Na3Mn4Ge4 (I-43m)

The starting structure is that of Na3Pt4Ge4 (I-43m), with Pt replaced by Mn.

VASP relaxed the atoms and the lattice in PBE, with PBE PAW potentials (Na_pv, Mn_pv, Ge_d), a 520 eV cutoff, Gaussian smearing of 0.1 eV and 5×5×5 k-points along the computed cell's own vectors. The spins are collinear and spin–orbit coupling is left out, so no moment has an orbital part. An atom's moment is the part within a sphere round it, so the atoms' moments needn't add up to the cell's. In a test, such moments on V to Ni lay typically 0.2 to 0.4 μB from measured ordered moments. In a test, a search of spin orders like the one below ended with antiparallel spins for three in four known antiferromagnets, and with parallel ones for seven in eight ferromagnets.

Computing times, on virtual CPUs of a shared server
Method | k-points | Work | Runs | Total CPU time
PBE (VASP) | 5×5×5 | 1 cell of 11 atoms, relaxed | 5 | 2.3 h
A total includes any relaxation, mostly from another method's geometry, and further runs for band edges, spin states, other properties or references, whose cells and meshes can differ.

The PBE formation energy is against the pure elements, each relaxed by the same method, and has no fitted corrections. In a test on known compounds, such values lay typically 0.05 eV per atom from measured enthalpies, and over 0.18 in one case of ten. It doesn't show whether the crystal is stable against other compounds.

The crystal is cubic, I-43m (No. 217), with a = 7.576 Å. These and the sites are of the conventional cell, and the computed one has 11 atoms.

Element | Site | Position | Spin moment in PBE (μB)
Na | 6b | 0, 0, 1/2 | 0.00
Mn | 8c | 0.1241, 0.1241, 0.1241 | 2.84
Ge | 8c | 0.3096, 0.3096, 0.3096 | −0.17

Net spin moment of the 11-atom cell: PBE gives 10.80 μB
Formation energy: PBE gives −0.001 eV/atom
Volume: PBE gives 19.77 Å³ per atom

In PBE the state given has parallel spins, and no gap or one of under 0.1 eV. Its spins started with sizes of 4 μB on Mn. The crystal was first relaxed from a start with parallel spins, and two other patterns of signs were then tried at that geometry. The first state is the one given. The nearest other had antiparallel spins that cancel, and lay 67 meV per atom of Mn above it. An order that wasn't tried may lie lower. The relaxation kept the symmetry of the atoms and their starting spins. Any distortions of under 0.02 Å were then averaged out.